Relaxed structures: C16H11ClO

In C16H11ClO, every Cl atom was replaced by Br or I. Each began in the structure of C16H11ClO, and the atoms and the lattice relaxed within its symmetry.

C16H11ClO (P1), relaxed in r2SCAN+D3(BJ):
29
Lattice="3.8232 0.0204 -0.0026 -1.4717 6.2555 -0.0253 -1.2515 -0.6517 12.0055" pbc="T T T"
H 2.613 1.074 0.034
C 1.837 1.827 0.213
O 2.408 5.403 0.189
H 1.076 1.323 0.816
C 2.364 3.071 0.864
H 2.702 0.485 2.067
C -0.844 3.237 2.05
H -0.561 4.268 2.257
C 3.113 0.915 2.967
C -0.51 2.281 3.085
H 1.848 5.251 3.872
C -0.358 0.041 3.999
C 0.049 2.765 4.279
H 0.2 3.831 4.396
C 0.198 0.558 5.162
C 0.401 1.922 5.319
H 0.83 2.313 6.232
Cl -0.804 5.72 6.399
H -1.294 3.49 7.781
H 2.301 1.073 7.986
C -0.906 2.996 8.662
C -1.042 1.61 8.782
H -0.189 4.807 9.592
C -0.299 3.732 9.667
C -0.586 0.937 9.909
H -0.707 -0.134 10.012
C 0.161 3.054 10.792
C 0.015 1.671 10.921
C 0.85 3.585 11.977

C16H11ClO (P1), relaxed in rVV10:
29
Lattice="3.8289 0.0132 -0.0047 -1.4856 6.2335 -0.0314 -1.2588 -0.66 12.0274" pbc="T T T"
H 2.622 1.056 0.029
C 1.838 1.811 0.206
O 2.395 5.416 0.181
H 1.075 1.298 0.812
C 2.36 3.066 0.862
H 2.699 0.459 2.075
C -0.852 3.239 2.06
H -0.571 4.277 2.273
C 3.113 0.894 2.979
C -0.515 2.277 3.099
H 1.838 5.196 3.883
C -0.358 0.023 4.02
C 0.05 2.764 4.3
H 0.201 3.836 4.421
C 0.205 0.542 5.188
C 0.409 1.915 5.345
H 0.84 2.311 6.264
Cl -0.803 5.67 6.429
H -1.321 3.471 7.766
H 2.293 1.028 7.968
C -0.929 2.975 8.652
C -1.057 1.579 8.772
H -0.218 4.801 9.589
C -0.322 3.718 9.664
C -0.595 0.905 9.907
H -0.712 -0.174 10.011
C 0.144 3.038 10.798
C 0.004 1.645 10.927
C 0.832 3.574 11.989

C16H11BrO (P1), relaxed in rVV10:
29
Lattice="3.8623 -0.0066 0.0175 -1.5309 6.2591 -0.0434 -1.1948 -0.6606 12.235" pbc="T T T"
H 2.645 1.05 0.042
C 2.09 4.227 -0.011
C 1.857 1.8 0.224
O 2.383 5.411 0.211
H 1.1 1.282 0.833
C 2.376 3.057 0.881
H 2.744 0.447 2.096
C -0.862 3.252 2.053
H -0.589 4.292 2.266
C 3.155 0.889 2.999
C -0.514 2.293 3.091
H 1.842 5.222 3.898
C -0.347 0.044 4.024
C 0.051 2.788 4.288
H 0.199 3.862 4.401
C 0.209 0.576 5.189
C 0.41 1.948 5.341
H 0.841 2.356 6.254
Br -0.8 5.634 6.55
H -1.317 3.467 8.03
H 2.365 1.006 8.236
C -0.897 2.971 8.905
C -1.01 1.573 9.016
H -0.194 4.799 9.847
C -0.284 3.713 9.913
C -0.527 0.896 10.14
H -0.637 -0.185 10.238
C 0.203 3.03 11.035
C 0.076 1.635 11.158

C16H11IO (P1), relaxed in rVV10:
29
Lattice="3.9831 -0.0472 0.0746 -1.6424 6.2616 -0.032 -1.0567 -0.5777 12.5584" pbc="T T T"
H 2.7 1.015 0.098
C 2.086 4.185 0.063
C 1.905 1.754 0.291
O 2.352 5.376 0.289
H 1.162 1.227 0.911
C 2.417 3.018 0.94
C -0.916 3.267 2.038
H 2.86 0.415 2.184
H -0.659 4.314 2.24
C 3.29 0.877 3.069
C -0.519 2.326 3.073
C -0.291 0.098 4.043
H 1.917 5.235 4.003
C 0.073 2.851 4.243
H 0.21 3.929 4.329
C 0.282 0.657 5.191
C 0.47 2.037 5.302
H 0.921 2.476 6.192
I -0.74 5.648 6.737
H -1.29 3.492 8.487
H 2.572 0.99 8.731
C -0.828 2.999 9.342
C -0.911 1.599 9.445
C -0.2 3.746 10.338
H -0.133 4.834 10.28
H -0.476 -0.16 10.645
C -0.385 0.922 10.551
C 0.327 3.064 11.443
C 0.23 1.666 11.559
